Relaxed structures: ZrNi5

Biaxial strain was applied to ZrNi5 in the (111) plane. Positive strain is tensile. The atoms and the rest of the lattice relaxed, so that the only stress is the imposed one.

ZrNi5 (F-43m), -1.2% biaxial strain in the (111) plane, spin-polarized, relaxed in PBE (VASP):
{"group": "R3m", "cell": {"a": 4.683, "c": 11.723}, "sites": [["Ni", "3a", 0, 0, 0.249], ["Ni", "3a", 0, 0, 0.6241], ["Ni", "9b", 0.0024, 0.5012, 0.1258], ["Zr", "3a", 0, 0, 0.9995]]}

ZrNi5 (F-43m), +1.2% biaxial strain in the (111) plane, spin-polarized, relaxed in PBE (VASP):
{"group": "R3m", "cell": {"a": 4.797, "c": 11.504}, "sites": [["Ni", "3a", 0, 0, 0.2508], ["Ni", "3a", 0, 0, 0.6239], ["Ni", "9b", 0.003, 0.5015, 0.1249], ["Zr", "3a", 0, 0, 0.0005]]}

ZrNi5 (F-43m), +2.4% biaxial strain in the (111) plane, spin-polarized, relaxed in PBE (VASP):
{"group": "R3m", "cell": {"a": 4.854, "c": 11.4}, "sites": [["Ni", "3a", 0, 0, 0.2514], ["Ni", "3a", 0, 0, 0.6239], ["Ni", "9b", 0.0034, 0.5017, 0.1246], ["Zr", "3a", 0, 0, 0.001]]}

ZrNi5 (F-43m), +2.4% biaxial strain in the (111) plane, other dimensions held, spin-polarized, relaxed in PBE (VASP):
{"group": "R3m", "cell": {"a": 4.854, "c": 11.611}, "sites": [["Ni", "3a", 0, 0, 0.251], ["Ni", "3a", 0, 0, 0.6239], ["Ni", "9b", 0.0031, 0.5016, 0.1249], ["Zr", "3a", 0, 0, 0.0005]]}
